Crystal record: NbMo2C2N (Amm2)

NbMo2C2N was built from NbW2C2N (Amm2; itself made from WC by substitution) by replacing W by Mo.

Structure relaxed by PBEsol in a DFT program. Relaxed separately: the hybrid HSE06 and the machine-learned potential PET-OMat-S.

Computing times, on virtual CPUs of a shared AMD EPYC server
Method | k-points | One run
PBEsol | 14×9×9 | 46 s on 1 CPU
r2SCAN | 14×9×9 | 49 s on 1 CPU
HISS | 11×7×7 | 86 s on 4 CPUs
HSE06 | 11×7×7 | 51 s on 4 CPUs
PET-OMat-S | n/a | under 1 s on 1 CPU
One run is the wall time to compute the 6-atom cell from scratch, at fixed geometry with those k-points, plus any analysis of its bands, orbitals and charges, which differs between methods.

The formation energy's elemental references include diamond-cubic C. HSE06 tends to make a metal's bands too wide and its moments too large, so a GGA is often nearer to measurement. The density of states is a broadened average over interpolated bands, and can be 20% or more from the value at the Fermi level itself.

The crystal is orthorhombic (Amm2). Its primitive cell in JSON:
{"lattice_angstrom": [[2.8179, 0.0, 0.0], [0.0, 4.3694, 2.5222], [0.0, -4.3694, 2.5222]], "species": ["C", "C", "N", "Nb", "Mo", "Mo"], "fractional": [[0.5, 0.6666, 0.0072], [0.5, 0.0072, 0.6666], [0.5, 0.3284, 0.3284], [0.0, 0.6652, 0.6652], [0.0, 0.3328, 0.9999], [0.0, 0.9999, 0.3328]]}

Property | Method and value
Formation energy (eV/atom) | PBEsol gives −0.524, HSE06 gives −0.481, PET-OMat-S gives −0.435
Volume per atom (Å³) | PBEsol gives 10.35, HSE06 gives 10.33, PET-OMat-S gives 10.69
Bulk modulus (GPa) | PBEsol gives 357, PET-OMat-S gives 333
Density of states at E_F (states/eV per atom) | PBEsol gives 0.20, HSE06 gives 0.12
Shear modulus (GPa) | PBEsol gives 241, PET-OMat-S gives 212
Debye temperature from elasticity (K) | PBEsol gives 800, PET-OMat-S gives 754

It has no band gap in PBEsol, and the states at the Fermi level are mainly Mo d and Nb d. It has none in HISS or HSE06 either.

At 0 K, PBEsol finds no imaginary vibration at the zone centre.